Trigonal AlTiCN from first principles

AlTiCN was derived from InTiCN (R3m; itself made from TiN by substitution) by replacing In by Al.

How was it computed?
PBE: plane-wave DFT (VASP), gave the structure
PET-MAD-S 1.6: machine-learned potential, relaxed for itself

Computing times, on virtual CPUs of a shared server
Method | k-points | One run
PBE (VASP) | 14×14×14 | 3.1 min on 1 CPU
PET-MAD-S 1.6 | n/a | under 1 s on 1 CPU
One run is the wall time to compute the 4-atom cell from scratch, at fixed geometry with those k-points, plus any analysis of its bands, orbitals and charges, which differs between methods.

The density of states is a broadened average over interpolated bands, and can be 20% or more from the value at the Fermi level itself. The formation energy's elemental references include diamond-cubic C.

Where are the atoms?
data_AlTiCN
_symmetry_space_group_name_H-M 'R3m'
_symmetry_Int_Tables_number 160
_cell_length_a 3.012
_cell_length_b 3.012
_cell_length_c 14.596
_cell_angle_alpha 90
_cell_angle_beta 90
_cell_angle_gamma 120
loop_
_atom_site_label
_atom_site_fract_x
_atom_site_fract_y
_atom_site_fract_z
C1 0 0 0.751
N1 0 0 0.2541
Ti1 0 0 0.4954
Al1 0 0 0.9995

What is known of its stability?
At 0 K, PET-MAD-S 1.6 finds no imaginary vibration in a supercell of 32 atoms.

What does the calculation predict?
Property | Method and value
Formation energy (eV/atom) | PBE gives −0.825, PET-MAD-S 1.6 gives −1.026
Volume per atom (Å³) | PBE gives 9.56, PET-MAD-S 1.6 gives 9.30
Bulk modulus (GPa) | PET-MAD-S 1.6 gives 273
Density of states at E_F (states/eV per atom) | PBE gives 0.07

It has no band gap in PBE, and the states at the Fermi level are mainly Ti d, N p and C p.